Relaxed structures: Cu3AsSe4

A uniaxial stress strained Cu3AsSe4 along [100]. Positive strain is tensile. Indices refer to the conventional cell of the ordered crystal (I-42m). The atoms and the rest of the lattice relaxed, so that the only stress is the imposed one.

Cu3AsSe4 (I-42m), -1.5% uniaxial strain along [100], relaxed in r2SCAN (VASP):
{"group": "I222", "cell": {"a": 5.483, "b": 5.598, "c": 11.124}, "sites": [["As", "2a", 0, 0, 0], ["Cu", "2c", 0, 0, 0.5], ["Cu", "4j", 0, 0.5, 0.2494], ["Se", "8k", 0.2454, 0.2467, 0.3713]]}

Cu3AsSe4 (I-42m), -1.5% uniaxial strain along [100], relaxed in PBE (VASP):
{"group": "I222", "cell": {"a": 5.553, "b": 5.669, "c": 11.264}, "sites": [["As", "2a", 0, 0, 0], ["Cu", "2c", 0, 0, 0.5], ["Cu", "4j", 0, 0.5, 0.2496], ["Se", "8k", 0.243, 0.2442, 0.3705]]}

Cu3AsSe4 (I-42m), +1.5% uniaxial strain along [100], relaxed in r2SCAN (VASP):
{"group": "I222", "cell": {"a": 5.536, "b": 5.65, "c": 10.991}, "sites": [["As", "2a", 0, 0, 0], ["Cu", "2c", 0, 0, 0.5], ["Cu", "4j", 0, 0.5, 0.2494], ["Se", "8k", 0.2458, 0.2471, 0.6291]]}

Cu3AsSe4 (I-42m), +1.5% uniaxial strain along [100], relaxed in PBE (VASP):
{"group": "I222", "cell": {"a": 5.608, "b": 5.722, "c": 11.124}, "sites": [["As", "2a", 0, 0, 0], ["Cu", "2c", 0, 0, 0.5], ["Cu", "4j", 0, 0.5, 0.2495], ["Se", "8k", 0.2433, 0.2445, 0.6298]]}

Cu3AsSe4 (I-42m), +3% uniaxial strain along [100], relaxed in r2SCAN (VASP):
{"group": "I222", "cell": {"a": 5.507, "b": 5.734, "c": 10.923}, "sites": [["As", "2a", 0, 0, 0], ["Cu", "2c", 0, 0, 0.5], ["Cu", "4j", 0, 0.5, 0.2486], ["Se", "8k", 0.2452, 0.2479, 0.6292]]}

Cu3AsSe4 (I-42m), +3% uniaxial strain along [100], relaxed in PBE (VASP):
{"group": "I222", "cell": {"a": 5.58, "b": 5.807, "c": 11.054}, "sites": [["As", "2a", 0, 0, 0], ["Cu", "2c", 0, 0, 0.5], ["Cu", "4j", 0, 0.5, 0.2489], ["Se", "8k", 0.2428, 0.2453, 0.6299]]}

Cu3AsSe4 (I-42m), +3% uniaxial strain along [100], other dimensions held, relaxed in r2SCAN (VASP):
{"group": "I222", "cell": {"a": 5.567, "b": 5.734, "c": 11.056}, "sites": [["As", "2a", 0, 0, 0], ["Cu", "2c", 0, 0, 0.5], ["Cu", "4j", 0, 0.5, 0.2492], ["Se", "8k", 0.2457, 0.2475, 0.6291]]}

Cu3AsSe4 (I-42m), +3% uniaxial strain along [100], other dimensions held, relaxed in PBE (VASP):
{"group": "I222", "cell": {"a": 5.638, "b": 5.807, "c": 11.195}, "sites": [["As", "2a", 0, 0, 0], ["Cu", "2c", 0, 0, 0.5], ["Cu", "4j", 0, 0.5, 0.2494], ["Se", "8k", 0.2434, 0.245, 0.6297]]}
